Relaxed structures: Be2Si2BiSb3

In Be2Si2BiSb3, every Si atom was replaced by Ge, Sn or Pb. Each began in the structure of Be2Si2BiSb3, and the atoms and the lattice relaxed within its symmetry.

Be2Ge2BiSb3 (C2), relaxed in PBEsol:
{"group": "C2", "cell": {"a": 13.223, "b": 5.866, "c": 5.887, "beta": 116.39}, "sites": [["Be", "4c", 0.1291, 0.1304, 0.3688], ["Bi", "2b", 0, 0.9152, 0.5], ["Ge", "4c", 0.1254, 0.6197, 0.8776], ["Sb", "2a", 0, 0.3407, 0], ["Sb", "4c", 0.2499, 0.372, 0.7203]]}

Be2Sn2BiSb3 (C2), relaxed in PBEsol:
{"group": "C2", "cell": {"a": 13.649, "b": 6.065, "c": 6.079, "beta": 116.33}, "sites": [["Be", "4c", 0.1293, 0.1206, 0.3903], ["Bi", "2a", 0, 0.3115, 0], ["Sb", "2b", 0, 0.9311, 0.5], ["Sb", "4c", 0.25, 0.3784, 0.6985], ["Sn", "4c", 0.1247, 0.6297, 0.8741]]}

Be2Pb2BiSb3 (C2), relaxed in PBEsol:
{"group": "C2", "cell": {"a": 13.859, "b": 6.148, "c": 6.129, "beta": 116.2}, "sites": [["Be", "4c", 0.1306, 0.88, 0.8672], ["Bi", "2a", 0, 0.7049, 0], ["Pb", "4c", 0.1234, 0.3711, 0.3724], ["Sb", "2b", 0, 0.0537, 0.5], ["Sb", "4c", 0.2497, 0.6196, 0.8127]]}

Be2Ge2BiSb3 (C2), held on the lattice of Be2Si2BiSb3, relaxed in r2SCAN:
{"group": "C2", "cell": {"a": 13.118, "b": 5.852, "c": 5.871, "beta": 116.53}, "sites": [["Be", "4c", 0.129, 0.1302, 0.3688], ["Bi", "2b", 0, 0.9136, 0.5], ["Ge", "4c", 0.1254, 0.6197, 0.8776], ["Sb", "2a", 0, 0.3427, 0], ["Sb", "4c", 0.2499, 0.372, 0.7218]]}

Be2Ge2BiSb3 (C2), held on the lattice of Be2Si2BiSb3, relaxed in PBEsol:
{"group": "C2", "cell": {"a": 13.043, "b": 5.814, "c": 5.835, "beta": 116.5}, "sites": [["Be", "4c", 0.1291, 0.1302, 0.3687], ["Bi", "2b", 0, 0.9167, 0.5], ["Ge", "4c", 0.1254, 0.6198, 0.8773], ["Sb", "2a", 0, 0.3399, 0], ["Sb", "4c", 0.2499, 0.3716, 0.7192]]}
